Orthorhombic TmMn3Fe4O12 from first principles

The starting structure is that of YCo4Cu3O12 (Im-3), with Y replaced by Tm, Co replaced by Fe, and Cu replaced by Mn.

Method
VASP relaxed the atoms and the lattice in PBE+U, with PBE PAW potentials (O, Mn_pv, Fe_pv, Tm_3), a 520 eV cutoff, Gaussian smearing of 0.05 eV, U = 3.9 eV on Mn d, U = 5.3 eV on Fe d and 4×4×4 k-points along the computed cell's own vectors. r2SCAN was run once at that geometry, with no U, from the same starting spins. The spins are collinear and spin–orbit coupling is left out, so no moment has an orbital part. An atom's moment is the part within a sphere round it, so the atoms' moments needn't add up to the cell's. In a test, such moments on V to Ni lay typically 0.2 to 0.4 μB from measured ordered moments. In a test, a search of spin orders like the one below ended with antiparallel spins for three in four known antiferromagnets, and with parallel ones for seven in eight ferromagnets.

Computing times, on virtual CPUs of a shared Intel Xeon server
Method | k-points | Work | Runs | Total CPU time
PBE+U (VASP) | 4×4×4 | 1 cell of 20 atoms, relaxed | 6 | 93 min
r2SCAN (VASP) | 4×4×4 | 1 cell of 20 atoms, fixed geometry | 1 | 59 min
A total includes any relaxation, mostly from another method's geometry, and further runs for band edges, spin states, other properties or references, whose cells and meshes can differ.

The relaxed crystal lies within 0.1 Å of the higher symmetry Im-3. In a test of crystals so near a higher symmetry, about one in twenty had stopped over 1 meV per atom short of its minimum. The 4f electrons of Tm are frozen in the core, as in Tm³⁺, so no computed moment includes theirs. By Hund's rules the free ion has 7 μB, from spin and orbit together, and a crystal's field can lower that. The PBE+U formation energy is against the pure elements, each relaxed by the same method but with no U on Mn or Fe. It includes the fitted corrections of Wang et al. (2021) that the Materials Project uses: −0.687 eV for each O, −1.668 eV for each Mn and −2.256 eV for each Fe. In a test on known compounds, such values lay typically 0.05 eV per atom from measured enthalpies, and over 0.18 in one case of ten. It doesn't show whether the crystal is stable against other compounds.

Structure
The crystal is orthorhombic (Immm). Its 20-atom cell in JSON:
{"lattice_angstrom": [[-3.7595, 3.7481, 3.7525], [3.7595, -3.7481, 3.7525], [3.7595, 3.7481, -3.7525]], "species": ["O", "O", "O", "O", "O", "O", "O", "O", "O", "O", "O", "O", "Mn", "Mn", "Mn", "Fe", "Fe", "Fe", "Fe", "Tm"], "fractional": [[0.3047, 0.134, 0.8293], [0.6953, 0.866, 0.1707], [0.6953, 0.5246, 0.8293], [0.4752, 0.1701, 0.305], [0.1712, 0.3053, 0.4765], [0.8288, 0.3053, 0.1341], [0.8651, 0.1701, 0.695], [0.8288, 0.6947, 0.5235], [0.3047, 0.4754, 0.1707], [0.5248, 0.8299, 0.695], [0.1712, 0.6947, 0.8659], [0.1349, 0.8299, 0.305], [0.0, 0.5, 0.5], [0.5, 0.0, 0.5], [0.5, 0.5, 0.0], [0.0, 0.0, 0.5], [0.0, 0.5, 0.0], [0.5, 0.0, 0.0], [0.5, 0.5, 0.5], [0.0, 0.0, 0.0]]}

Spin moments in μB, without the 4f electrons of Tm, in the same order of atoms:
PBE+U: 0.05 0.05 0.05 −0.16 −0.04 −0.04 0.12 −0.04 0.05 −0.16 −0.04 0.12 3.92 3.90 −3.92 4.27 4.27 −4.26 −4.26 0.02
r2SCAN: 0.03 0.03 0.03 −0.18 −0.03 −0.03 0.18 −0.03 0.03 −0.18 −0.03 0.18 3.79 3.76 −3.78 4.06 4.06 −4.05 −4.05 0.02

Results
Net spin moment of the 20-atom cell, without the 4f electrons of Tm: PBE+U gives 4.00 μB, r2SCAN gives 4.00 μB
Formation energy: PBE+U gives −2.071 eV/atom
Volume: PBE+U gives 10.58 Å³ per atom

In PBE+U the state given has antiparallel spins that don't cancel, and a gap at the computed k-points. Its spins started with sizes of 5 μB on Mn and 5 μB on Fe. The crystal was first relaxed from a start with parallel spins, and two other patterns of signs were then tried at that geometry. The lower lay 81 meV per atom of Fe or Mn below the first state, so it was relaxed in its turn and is the one given. The first had parallel spins, with a net moment of 32.00 μB for this cell. An order that wasn't tried may lie lower. The relaxation kept the symmetry of the atoms and their starting spins. Any distortions of under 0.02 Å were then averaged out. The crystal started in the space group Im-3 and ended in Immm. That change may belong to this one state at 0 K, and need not be seen in a sample.